Relaxed structures: W2Rh9Ga

In W2Rh9Ga, one W atom in 8 was replaced by Zr or Ta. All runs used one cell of 48 atoms, in which the atoms and the lattice relaxed.

W2Rh9Ga (P4/mmm), relaxed in r2SCAN+SOC:
{"group": "P4/mmm", "cell": {"a": 3.828, "c": 11.472}, "sites": [["Ga", "1a", 0, 0, 0], ["Rh", "1c", 0.5, 0.5, 0], ["Rh", "2e", 0, 0.5, 0.5], ["Rh", "2h", 0.5, 0.5, 0.3355], ["Rh", "4i", 0, 0.5, 0.1707], ["W", "2g", 0, 0, 0.327]]}

W2Rh9Ga (P4/mmm), relaxed in HSE06:
{"group": "P4/mmm", "cell": {"a": 3.809, "c": 11.426}, "sites": [["Ga", "1a", 0, 0, 0], ["Rh", "1c", 0.5, 0.5, 0], ["Rh", "2e", 0, 0.5, 0.5], ["Rh", "2h", 0.5, 0.5, 0.3357], ["Rh", "4i", 0, 0.5, 0.1711], ["W", "2g", 0, 0, 0.3265]]}

Zr substituting for W in W2Rh9Ga (P4/mmm), 1 in 8, relaxed in r2SCAN:
{"group": "I4mm", "cell": {"a": 7.675, "c": 22.963}, "sites": [["Ga", "2a", 0, 0, 0.0017], ["Ga", "2a", 0, 0, 0.5], ["Ga", "4b", 0, 0.5, 0.4987], ["Rh", "8c", 0.245, 0.245, 0.6677], ["Rh", "8c", 0.2485, 0.2485, 0.4998], ["Rh", "8c", 0.2494, 0.2494, 0.8328], ["Rh", "8d", 0, 0.2487, 0.5849], ["Rh", "8d", 0, 0.2491, 0.7508], ["Rh", "8d", 0, 0.2492, 0.4144], ["Rh", "8d", 0, 0.2497, 0.9152], ["Rh", "8d", 0, 0.2558, 0.2518], ["Rh", "8d", 0, 0.2572, 0.0828], ["W", "2a", 0, 0, 0.335], ["W", "2a", 0, 0, 0.6636], ["W", "2a", 0, 0, 0.8368], ["W", "4b", 0, 0.5, 0.163], ["W", "4b", 0, 0.5, 0.3369], ["Zr", "2a", 0, 0, 0.1644]]}

Zr substituting for W in W2Rh9Ga (P4/mmm), 1 in 8, relaxed in PBEsol:
{"group": "I4mm", "cell": {"a": 7.639, "c": 22.857}, "sites": [["Ga", "2a", 0, 0, 0.0015], ["Ga", "2a", 0, 0, 0.5], ["Ga", "4b", 0, 0.5, 0.4989], ["Rh", "8c", 0.2454, 0.2454, 0.6676], ["Rh", "8c", 0.2485, 0.2485, 0.4998], ["Rh", "8c", 0.2494, 0.2494, 0.8329], ["Rh", "8d", 0, 0.2488, 0.5849], ["Rh", "8d", 0, 0.2492, 0.7507], ["Rh", "8d", 0, 0.2493, 0.4145], ["Rh", "8d", 0, 0.2497, 0.9153], ["Rh", "8d", 0, 0.2553, 0.2517], ["Rh", "8d", 0, 0.2568, 0.0829], ["W", "2a", 0, 0, 0.335], ["W", "2a", 0, 0, 0.6637], ["W", "2a", 0, 0, 0.8366], ["W", "4b", 0, 0.5, 0.1633], ["W", "4b", 0, 0.5, 0.3366], ["Zr", "2a", 0, 0, 0.1645]]}

Zr substituting for W in W2Rh9Ga (P4/mmm), 1 in 8, relaxed in r2SCAN+SOC:
{"group": "I4mm", "cell": {"a": 7.677, "c": 22.959}, "sites": [["Ga", "2a", 0, 0, 0.0017], ["Ga", "2a", 0, 0, 0.5], ["Ga", "4b", 0, 0.5, 0.4988], ["Rh", "8c", 0.2451, 0.2451, 0.6677], ["Rh", "8c", 0.2485, 0.2485, 0.4998], ["Rh", "8c", 0.2494, 0.2494, 0.8328], ["Rh", "8d", 0, 0.2487, 0.5849], ["Rh", "8d", 0, 0.2491, 0.7508], ["Rh", "8d", 0, 0.2492, 0.4145], ["Rh", "8d", 0, 0.2497, 0.9153], ["Rh", "8d", 0, 0.2557, 0.2518], ["Rh", "8d", 0, 0.2572, 0.0828], ["W", "2a", 0, 0, 0.335], ["W", "2a", 0, 0, 0.6636], ["W", "2a", 0, 0, 0.8368], ["W", "4b", 0, 0.5, 0.1631], ["W", "4b", 0, 0.5, 0.3369], ["Zr", "2a", 0, 0, 0.1644]]}

Zr substituting for W in W2Rh9Ga (P4/mmm), 1 in 8, relaxed in HSE06:
{"group": "I4mm", "cell": {"a": 7.637, "c": 22.872}, "sites": [["Ga", "2a", 0, 0, 0.0015], ["Ga", "2a", 0, 0, 0.4999], ["Ga", "4b", 0, 0.5, 0.4988], ["Rh", "8c", 0.2451, 0.2451, 0.6677], ["Rh", "8c", 0.2487, 0.2487, 0.4997], ["Rh", "8c", 0.2494, 0.2494, 0.8328], ["Rh", "8d", 0, 0.2488, 0.585], ["Rh", "8d", 0, 0.2492, 0.7509], ["Rh", "8d", 0, 0.2493, 0.4143], ["Rh", "8d", 0, 0.2497, 0.915], ["Rh", "8d", 0, 0.2557, 0.2517], ["Rh", "8d", 0, 0.2567, 0.0832], ["W", "2a", 0, 0, 0.3353], ["W", "2a", 0, 0, 0.6634], ["W", "2a", 0, 0, 0.8369], ["W", "4b", 0, 0.5, 0.1626], ["W", "4b", 0, 0.5, 0.3371], ["Zr", "2a", 0, 0, 0.1647]]}

Ta substituting for W in W2Rh9Ga (P4/mmm), 1 in 8, relaxed in r2SCAN:
{"group": "I4mm", "cell": {"a": 7.663, "c": 22.946}, "sites": [["Ga", "2a", 0, 0, 0.0007], ["Ga", "2a", 0, 0, 0.4999], ["Ga", "4b", 0, 0.5, 0.4997], ["Rh", "8c", 0.2479, 0.2479, 0.6677], ["Rh", "8c", 0.2495, 0.2495, 0.4999], ["Rh", "8c", 0.2498, 0.2498, 0.8325], ["Rh", "8d", 0, 0.2496, 0.5851], ["Rh", "8d", 0, 0.2497, 0.7504], ["Rh", "8d", 0, 0.2498, 0.4146], ["Rh", "8d", 0, 0.2499, 0.9149], ["Rh", "8d", 0, 0.252, 0.2506], ["Rh", "8d", 0, 0.2525, 0.0845], ["Ta", "2a", 0, 0, 0.1639], ["W", "2a", 0, 0, 0.336], ["W", "2a", 0, 0, 0.6634], ["W", "2a", 0, 0, 0.8366], ["W", "4b", 0, 0.5, 0.1632], ["W", "4b", 0, 0.5, 0.3366]]}

Ta substituting for W in W2Rh9Ga (P4/mmm), 1 in 8, relaxed in PBEsol:
{"group": "I4mm", "cell": {"a": 7.628, "c": 22.844}, "sites": [["Ga", "2a", 0, 0, 0.0006], ["Ga", "2a", 0, 0, 0.4999], ["Ga", "4b", 0, 0.5, 0.4997], ["Rh", "8c", 0.248, 0.248, 0.6676], ["Rh", "8c", 0.2495, 0.2495, 0.4999], ["Rh", "8c", 0.2498, 0.2498, 0.8326], ["Rh", "8d", 0, 0.2496, 0.5851], ["Rh", "8d", 0, 0.2497, 0.7503], ["Rh", "8d", 0, 0.2498, 0.4146], ["Rh", "8d", 0, 0.2499, 0.9149], ["Rh", "8d", 0, 0.2519, 0.2506], ["Rh", "8d", 0, 0.2524, 0.0845], ["Ta", "2a", 0, 0, 0.164], ["W", "2a", 0, 0, 0.3358], ["W", "2a", 0, 0, 0.6636], ["W", "2a", 0, 0, 0.8364], ["W", "4b", 0, 0.5, 0.1635], ["W", "4b", 0, 0.5, 0.3363]]}

Ta substituting for W in W2Rh9Ga (P4/mmm), 1 in 8, relaxed in r2SCAN+SOC:
{"group": "I4mm", "cell": {"a": 7.664, "c": 22.944}, "sites": [["Ga", "2a", 0, 0, 0.0007], ["Ga", "2a", 0, 0, 0.4999], ["Ga", "4b", 0, 0.5, 0.4997], ["Rh", "8c", 0.248, 0.248, 0.6677], ["Rh", "8c", 0.2495, 0.2495, 0.4999], ["Rh", "8c", 0.2498, 0.2498, 0.8325], ["Rh", "8d", 0, 0.2496, 0.5851], ["Rh", "8d", 0, 0.2497, 0.7503], ["Rh", "8d", 0, 0.2498, 0.4146], ["Rh", "8d", 0, 0.2499, 0.9149], ["Rh", "8d", 0, 0.252, 0.2506], ["Rh", "8d", 0, 0.2524, 0.0845], ["Ta", "2a", 0, 0, 0.164], ["W", "2a", 0, 0, 0.3359], ["W", "2a", 0, 0, 0.6635], ["W", "2a", 0, 0, 0.8366], ["W", "4b", 0, 0.5, 0.1633], ["W", "4b", 0, 0.5, 0.3365]]}

Ta substituting for W in W2Rh9Ga (P4/mmm), 1 in 8, relaxed in HSE06:
{"group": "I4mm", "cell": {"a": 7.625, "c": 22.858}, "sites": [["Ga", "2a", 0, 0, 0.0006], ["Ga", "2a", 0, 0, 0.4999], ["Ga", "4b", 0, 0.5, 0.4997], ["Rh", "8c", 0.2479, 0.2479, 0.6678], ["Rh", "8c", 0.2496, 0.2496, 0.4999], ["Rh", "8c", 0.2498, 0.2498, 0.8325], ["Rh", "8d", 0, 0.2495, 0.5852], ["Rh", "8d", 0, 0.2497, 0.7504], ["Rh", "8d", 0, 0.2498, 0.4144], ["Rh", "8d", 0, 0.2499, 0.9147], ["Rh", "8d", 0, 0.2521, 0.2507], ["Rh", "8d", 0, 0.2525, 0.0847], ["Ta", "2a", 0, 0, 0.164], ["W", "2a", 0, 0, 0.3362], ["W", "2a", 0, 0, 0.6632], ["W", "2a", 0, 0, 0.8368], ["W", "4b", 0, 0.5, 0.1629], ["W", "4b", 0, 0.5, 0.3367]]}
